Relaxed structures: RuWO4

In RuWO4, every Ru atom was replaced by Si, Hf or Ir. Each began in the structure of RuWO4, and the atoms and the lattice relaxed within its symmetry.

RuWO4 (I41md), relaxed in SOGGA (VASP):
{"group": "I4_1md", "cell": {"a": 6.751, "c": 5.665}, "sites": [["O", "8b", 0, 0.2004, 0.4892], ["O", "8b", 0, 0.2151, 0.0159], ["Ru", "4a", 0, 0, 0.7642], ["W", "4a", 0, 0, 0.2255]]}

RuWO4 (I41md), relaxed in HSE12s (our DFT code):
{"group": "I4_1md", "cell": {"a": 6.721, "c": 5.709}, "sites": [["O", "8b", 0, 0.2005, 0.4844], ["O", "8b", 0, 0.2095, 0.0209], ["Ru", "4a", 0, 0, 0.7661], ["W", "4a", 0, 0, 0.2232]]}

WSiO4 (I41md), relaxed in HSE06 (our DFT code):
{"group": "I4_1md", "cell": {"a": 6.1, "c": 6.03}, "sites": [["O", "8b", 0, 0.1945, 0.9703], ["O", "8b", 0, 0.1948, 0.5364], ["Si", "4a", 0, 0, 0.7487], ["W", "4a", 0, 0, 0.2378]]}

WSiO4 (I41md), relaxed in HSE12s (our DFT code):
{"group": "I4_1md", "cell": {"a": 6.075, "c": 6.001}, "sites": [["O", "8b", 0, 0.1945, 0.97], ["O", "8b", 0, 0.1946, 0.5366], ["Si", "4a", 0, 0, 0.7486], ["W", "4a", 0, 0, 0.2384]]}

HfWO4 (I41md), relaxed in SOGGA (VASP):
{"group": "I4_1md", "cell": {"a": 6.811, "c": 6.05}, "sites": [["Hf", "4a", 0, 0, 0.7541], ["O", "8b", 0, 0.1983, 0.0077], ["O", "8b", 0, 0.2166, 0.4814], ["W", "4a", 0, 0, 0.2676]]}

HfWO4 (I41md), relaxed in HSE06 (our DFT code):
{"group": "I4_1md", "cell": {"a": 6.879, "c": 6.002}, "sites": [["Hf", "4a", 0, 0, 0.7519], ["O", "8b", 0, 0.1997, 0.0064], ["O", "8b", 0, 0.2253, 0.4841], ["W", "4a", 0, 0, 0.2671]]}

HfWO4 (I41md), relaxed in HSE12s (our DFT code):
{"group": "I4_1md", "cell": {"a": 6.856, "c": 5.995}, "sites": [["Hf", "4a", 0, 0, 0.7515], ["O", "8b", 0, 0.1996, 0.0054], ["O", "8b", 0, 0.2252, 0.4861], ["W", "4a", 0, 0, 0.2657]]}

IrWO4 (I41md), spin-polarized, relaxed in SOGGA (VASP) (doubtful):
{"group": "I4_1md", "cell": {"a": 6.488, "c": 6.257}, "sites": [["Ir", "4a", 0, 0, 0.751], ["O", "8b", 0, 0.1927, 0.0089], ["O", "8b", 0, 0.1941, 0.4936], ["W", "4a", 0, 0, 0.2439]]}

IrWO4 (I41md), spin-polarized, relaxed in HSE06 (our DFT code):
{"group": "I4_1md", "cell": {"a": 6.463, "c": 6.306}, "sites": [["Ir", "4a", 0, 0, 0.7508], ["O", "8b", 0, 0.1893, 0.0061], ["O", "8b", 0, 0.1989, 0.4976], ["W", "4a", 0, 0, 0.2417]]}

IrWO4 (I41md), spin-polarized, relaxed in HSE12s (our DFT code):
{"group": "I4_1md", "cell": {"a": 6.44, "c": 6.284}, "sites": [["Ir", "4a", 0, 0, 0.751], ["O", "8b", 0, 0.1891, 0.0062], ["O", "8b", 0, 0.1995, 0.4975], ["W", "4a", 0, 0, 0.2415]]}

WSiO4 (I41md), held on the lattice of RuWO4, relaxed in r2SCAN (our DFT code):
{"group": "I4_1md", "cell": {"a": 6.763, "c": 5.73}, "sites": [["O", "8b", 0, 0.1804, 0.9729], ["O", "8b", 0, 0.1859, 0.5285], ["Si", "4a", 0, 0, 0.7482], ["W", "4a", 0, 0, 0.249]]}

WSiO4 (I41md), held on the lattice of RuWO4, relaxed in PBEsol (our DFT code):
{"group": "I4_1md", "cell": {"a": 6.751, "c": 5.68}, "sites": [["O", "8b", 0, 0.1829, 0.975], ["O", "8b", 0, 0.1875, 0.5257], ["Si", "4a", 0, 0, 0.7487], ["W", "4a", 0, 0, 0.2499]]}

WSiO4 (I41md), held on the lattice of RuWO4, relaxed in SOGGA (VASP):
{"group": "I4_1md", "cell": {"a": 6.751, "c": 5.666}, "sites": [["O", "8b", 0, 0.184, 0.9748], ["O", "8b", 0, 0.1882, 0.526], ["Si", "4a", 0, 0, 0.7486], ["W", "4a", 0, 0, 0.2499]]}

WSiO4 (I41md), held on the lattice of RuWO4, relaxed in HSE06 (our DFT code):
{"group": "I4_1md", "cell": {"a": 6.753, "c": 5.704}, "sites": [["O", "8b", 0, 0.1781, 0.9713], ["O", "8b", 0, 0.1902, 0.5332], ["Si", "4a", 0, 0, 0.7458], ["W", "4a", 0, 0, 0.2452]]}

WSiO4 (I41md), held on the lattice of RuWO4, relaxed in HSE12s (our DFT code):
{"group": "I4_1md", "cell": {"a": 6.72, "c": 5.71}, "sites": [["O", "8b", 0, 0.1777, 0.9704], ["O", "8b", 0, 0.19, 0.5336], ["Si", "4a", 0, 0, 0.7463], ["W", "4a", 0, 0, 0.2456]]}
